Computed properties of Ca3Al3Sn2TaO14 (P321)

This crystal was derived from Ca3Al3Si2NbO14 (P321) by replacing Si by Sn, then replacing Nb by Ta.

How was it computed?
We optimised the atoms and lattice with plane-wave HSE06 in VASP, keeping the symmetry. For comparison we relaxed it with r2SCAN (VASP) and the machine-learned potential MACE-MPA-0.

Computing times, on virtual CPUs of a shared Intel Xeon server
Method | k-points | One run
HSE06 (VASP) | 2×2×3 | 9.3 min on 16 CPUs
r2SCAN (VASP) | 3×3×4 | 4.8 min on 2 CPUs
mBJ (VASP) | 3×3×4 | 6.6 min on 2 CPUs
r2SCAN0 (VASP) | 2×2×2 | 4.3 min on 12 CPUs
HSE06+BSE (VASP) | 3×3×5 | 19 min on 16 CPUs
MACE-MPA-0 | n/a | under 1 s on 1 CPU
One run is the wall time to compute the 23-atom cell from scratch, at fixed geometry with those k-points, plus any analysis of its bands, orbitals and charges, which differs between methods. Semilocal runs correct the energies, forces and stresses of HSE06 (VASP) for a coarse k-mesh, and a single run's time leaves them out. The time of a method with +BSE in its name includes its semilocal bands and screening, but not the run whose gap it borrows.

The HSE06 k-mesh is coarse, which can put its gap about 0.05 eV off.

Where are the atoms?
The crystal is trigonal (P321). Its primitive cell in extended XYZ format, in Å:
23
Lattice="8.2217 0 0 -4.1108 7.1202 0 0 0 5.0484" pbc="T T T"
O 0 4.747 4.293
O 4.111 2.373 0.755
O -0.256 1.541 3.808
O 2.904 6.128 3.808
O -2.648 6.571 3.808
O 1.463 0.549 1.24
O 3.855 5.579 1.24
O 7.015 0.992 1.24
O -1.744 4.886 1.538
O 0.752 3.167 1.538
O 0.992 6.187 1.538
O 5.103 0.933 3.51
O 2.367 2.235 3.51
O 4.862 3.953 3.51
Al 6.258 0 2.524
Al -3.129 5.42 2.524
Al 0.982 1.7 2.524
Sn 0 4.747 2.386
Sn 4.111 2.373 2.663
Ca 3.468 0 0
Ca -1.734 3.004 0
Ca 2.377 4.117 0
Ta 0 0 0

What is known of its stability?
At 0 K, MACE-MPA-0 finds it unstable, with imaginary vibration at the zone centre (down to 56i cm⁻¹).

What does the calculation predict?
Property | Method and value
Band gap (eV) | HSE06 gives 4.83, r2SCAN gives 3.67
Formation energy (eV/atom) | HSE06 gives −2.701, r2SCAN gives −2.863
Volume per atom (Å³) | HSE06 gives 12.85, r2SCAN gives 12.83, MACE-MPA-0 gives 13.30
Bulk modulus (GPa) | MACE-MPA-0 gives 92

In HSE06 the gap is nearly direct; the conduction edge is mainly O p, O s and Sn s. mTASK in the program VASP has no result, as it failed a test of convergence. Excitons were added by the Bethe-Salpeter equation (HSE06+BSE, in VASP), on r2SCAN bands moved rigidly to the gap of HSE06. In tests, such excitons' binding energies lay 10 to 90% above those of published calculations. The ions are held still. In a polar crystal their screening weakens the real binding, at times severalfold if it is well under 1 eV. The equation's k-mesh and limited bands can put its refractive index 5% off, or 10% near the absorption edge. HSE06's gap is often 1 to 3 eV too narrow in a wide-gap crystal, and about 1 eV in a thin film, which puts the excitons too low by as much, and an index up to 15% too high. In HSE06+BSE, the lowest direct exciton's binding energy is 0.85 eV, the lowest bright exciton's energy is 3.99 eV and the mean refractive index at 589 nm is 1.92. The binding energy counts from the smallest direct gap, and that exciton is bright.